Relaxed structures: NiMoO4

Biaxial strain was applied to NiMoO4 in the (010) plane. Positive strain is tensile. The atoms and the rest of the lattice relaxed, so that the only stress is the imposed one.

NiMoO4 (P2/c), spin-polarized, not the ground state, relaxed in HSE12s:
{"group": "P2/c", "cell": {"a": 4.601, "b": 5.664, "c": 4.832, "beta": 90.65}, "sites": [["Mo", "2f", 0.5, 0.3138, 0.25], ["Ni", "2e", 0, 0.1644, 0.75], ["O", "4g", 0.2451, 0.1246, 0.4026], ["O", "4g", 0.283, 0.3928, 0.9369]]}

NiMoO4 (P2/c), -2% biaxial strain in the (010) plane, spin-polarized, not the ground state, relaxed in HSE06:
{"group": "P2/c", "cell": {"a": 4.512, "b": 5.803, "c": 4.752, "beta": 90.76}, "sites": [["Mo", "2f", 0.5, 0.3144, 0.25], ["Ni", "2e", 0, 0.1621, 0.75], ["O", "4g", 0.2443, 0.1242, 0.4056], ["O", "4g", 0.2774, 0.3947, 0.9336]]}

NiMoO4 (P2/c), -2% biaxial strain in the (010) plane, spin-polarized, not the ground state, relaxed in PBEsol:
{"group": "P2/c", "cell": {"a": 4.417, "b": 5.727, "c": 4.756, "beta": 90.69}, "sites": [["Mo", "2f", 0.5, 0.3182, 0.25], ["Ni", "2e", 0, 0.1545, 0.75], ["O", "4g", 0.2384, 0.119, 0.4109], ["O", "4g", 0.2695, 0.3926, 0.9261]]}

NiMoO4 (P2/c), -2% biaxial strain in the (010) plane, spin-polarized, not the ground state, relaxed in r2SCAN:
{"group": "P2/c", "cell": {"a": 4.48, "b": 5.781, "c": 4.761, "beta": 90.89}, "sites": [["Mo", "2f", 0.5, 0.3143, 0.25], ["Ni", "2e", 0, 0.1584, 0.75], ["O", "4g", 0.2414, 0.1207, 0.4089], ["O", "4g", 0.2731, 0.3937, 0.9303]]}

NiMoO4 (P2/c), -2% biaxial strain in the (010) plane, spin-polarized, not the ground state, relaxed in HSE12s:
{"group": "P2/c", "cell": {"a": 4.509, "b": 5.777, "c": 4.736, "beta": 90.66}, "sites": [["Mo", "2f", 0.5, 0.3144, 0.25], ["Ni", "2e", 0, 0.1637, 0.75], ["O", "4g", 0.2452, 0.1247, 0.4045], ["O", "4g", 0.2786, 0.3952, 0.9349]]}

NiMoO4 (P2/c), -1% biaxial strain in the (010) plane, spin-polarized, not the ground state, relaxed in HSE06:
{"group": "P2/c", "cell": {"a": 4.558, "b": 5.744, "c": 4.801, "beta": 90.76}, "sites": [["Mo", "2f", 0.5, 0.3141, 0.25], ["Ni", "2e", 0, 0.1623, 0.75], ["O", "4g", 0.2442, 0.1242, 0.4049], ["O", "4g", 0.2797, 0.3935, 0.9347]]}

NiMoO4 (P2/c), -1% biaxial strain in the (010) plane, spin-polarized, not the ground state, relaxed in PBEsol:
{"group": "P2/c", "cell": {"a": 4.462, "b": 5.668, "c": 4.805, "beta": 90.69}, "sites": [["Mo", "2f", 0.5, 0.318, 0.25], ["Ni", "2e", 0, 0.1544, 0.75], ["O", "4g", 0.2378, 0.1194, 0.4106], ["O", "4g", 0.272, 0.3911, 0.9272]]}

NiMoO4 (P2/c), -1% biaxial strain in the (010) plane, spin-polarized, not the ground state, relaxed in r2SCAN:
{"group": "P2/c", "cell": {"a": 4.525, "b": 5.723, "c": 4.81, "beta": 90.89}, "sites": [["Mo", "2f", 0.5, 0.314, 0.25], ["Ni", "2e", 0, 0.1586, 0.75], ["O", "4g", 0.2411, 0.1208, 0.4084], ["O", "4g", 0.2754, 0.3924, 0.9314]]}

NiMoO4 (P2/c), -1% biaxial strain in the (010) plane, spin-polarized, not the ground state, relaxed in HSE12s:
{"group": "P2/c", "cell": {"a": 4.555, "b": 5.719, "c": 4.784, "beta": 90.66}, "sites": [["Mo", "2f", 0.5, 0.314, 0.25], ["Ni", "2e", 0, 0.1641, 0.75], ["O", "4g", 0.2451, 0.1247, 0.4037], ["O", "4g", 0.2808, 0.394, 0.9359]]}

NiMoO4 (P2/c), +1% biaxial strain in the (010) plane, spin-polarized, not the ground state, relaxed in HSE06:
{"group": "P2/c", "cell": {"a": 4.65, "b": 5.635, "c": 4.898, "beta": 90.76}, "sites": [["Mo", "2f", 0.5, 0.3137, 0.25], ["Ni", "2e", 0, 0.1629, 0.75], ["O", "4g", 0.2441, 0.1241, 0.4024], ["O", "4g", 0.2842, 0.3908, 0.9366]]}

NiMoO4 (P2/c), +1% biaxial strain in the (010) plane, spin-polarized, not the ground state, relaxed in PBEsol:
{"group": "P2/c", "cell": {"a": 4.552, "b": 5.557, "c": 4.902, "beta": 90.69}, "sites": [["Mo", "2f", 0.5, 0.3178, 0.25], ["Ni", "2e", 0, 0.1543, 0.75], ["O", "4g", 0.237, 0.1201, 0.409], ["O", "4g", 0.2772, 0.3878, 0.9291]]}

NiMoO4 (P2/c), +1% biaxial strain in the (010) plane, spin-polarized, not the ground state, relaxed in r2SCAN:
{"group": "P2/c", "cell": {"a": 4.617, "b": 5.614, "c": 4.907, "beta": 90.89}, "sites": [["Mo", "2f", 0.5, 0.3136, 0.25], ["Ni", "2e", 0, 0.159, 0.75], ["O", "4g", 0.2406, 0.1212, 0.4064], ["O", "4g", 0.2802, 0.3896, 0.9334]]}

NiMoO4 (P2/c), +1% biaxial strain in the (010) plane, spin-polarized, not the ground state, relaxed in HSE12s:
{"group": "P2/c", "cell": {"a": 4.647, "b": 5.612, "c": 4.881, "beta": 90.66}, "sites": [["Mo", "2f", 0.5, 0.3136, 0.25], ["Ni", "2e", 0, 0.165, 0.75], ["O", "4g", 0.2452, 0.1246, 0.4012], ["O", "4g", 0.2852, 0.3914, 0.9377]]}

NiMoO4 (P2/c), +2% biaxial strain in the (010) plane, spin-polarized, not the ground state, relaxed in HSE06:
{"group": "P2/c", "cell": {"a": 4.696, "b": 5.585, "c": 4.946, "beta": 90.76}, "sites": [["Mo", "2f", 0.5, 0.3138, 0.25], ["Ni", "2e", 0, 0.1632, 0.75], ["O", "4g", 0.2443, 0.1241, 0.4007], ["O", "4g", 0.2864, 0.3894, 0.9374]]}

NiMoO4 (P2/c), +2% biaxial strain in the (010) plane, spin-polarized, not the ground state, relaxed in PBEsol:
{"group": "P2/c", "cell": {"a": 4.597, "b": 5.505, "c": 4.95, "beta": 90.69}, "sites": [["Mo", "2f", 0.5, 0.3178, 0.25], ["Ni", "2e", 0, 0.1542, 0.75], ["O", "4g", 0.2367, 0.1205, 0.4077], ["O", "4g", 0.2798, 0.386, 0.93]]}

NiMoO4 (P2/c), +2% biaxial strain in the (010) plane, spin-polarized, not the ground state, relaxed in r2SCAN:
{"group": "P2/c", "cell": {"a": 4.662, "b": 5.563, "c": 4.956, "beta": 90.89}, "sites": [["Mo", "2f", 0.5, 0.3136, 0.25], ["Ni", "2e", 0, 0.1592, 0.75], ["O", "4g", 0.2406, 0.1213, 0.405], ["O", "4g", 0.2825, 0.3881, 0.9343]]}

NiMoO4 (P2/c), +2% biaxial strain in the (010) plane, spin-polarized, not the ground state, relaxed in HSE12s:
{"group": "P2/c", "cell": {"a": 4.693, "b": 5.562, "c": 4.929, "beta": 90.66}, "sites": [["Mo", "2f", 0.5, 0.3137, 0.25], ["Ni", "2e", 0, 0.1653, 0.75], ["O", "4g", 0.2454, 0.1245, 0.3995], ["O", "4g", 0.2873, 0.3901, 0.9385]]}

NiMoO4 (P2/c), +2% biaxial strain in the (010) plane, other dimensions held, spin-polarized, not the ground state, relaxed in HSE06:
{"group": "P2/c", "cell": {"a": 4.696, "b": 5.688, "c": 4.946, "beta": 90.76}, "sites": [["Mo", "2f", 0.5, 0.3141, 0.25], ["Ni", "2e", 0, 0.1633, 0.75], ["O", "4g", 0.245, 0.1263, 0.4003], ["O", "4g", 0.2867, 0.3897, 0.9379]]}

NiMoO4 (P2/c), +2% biaxial strain in the (010) plane, other dimensions held, spin-polarized, not the ground state, relaxed in PBEsol:
{"group": "P2/c", "cell": {"a": 4.597, "b": 5.611, "c": 4.95, "beta": 90.69}, "sites": [["Mo", "2f", 0.5, 0.3178, 0.25], ["Ni", "2e", 0, 0.1538, 0.75], ["O", "4g", 0.2376, 0.1222, 0.4066], ["O", "4g", 0.2805, 0.3866, 0.9306]]}

NiMoO4 (P2/c), +2% biaxial strain in the (010) plane, other dimensions held, spin-polarized, not the ground state, relaxed in r2SCAN:
{"group": "P2/c", "cell": {"a": 4.662, "b": 5.667, "c": 4.956, "beta": 90.89}, "sites": [["Mo", "2f", 0.5, 0.3137, 0.25], ["Ni", "2e", 0, 0.159, 0.75], ["O", "4g", 0.2414, 0.1232, 0.4042], ["O", "4g", 0.283, 0.3885, 0.9349]]}

NiMoO4 (P2/c), +2% biaxial strain in the (010) plane, other dimensions held, spin-polarized, not the ground state, relaxed in HSE12s:
{"group": "P2/c", "cell": {"a": 4.693, "b": 5.664, "c": 4.929, "beta": 90.66}, "sites": [["Mo", "2f", 0.5, 0.3142, 0.25], ["Ni", "2e", 0, 0.1655, 0.75], ["O", "4g", 0.2461, 0.1268, 0.3991], ["O", "4g", 0.2877, 0.3904, 0.939]]}
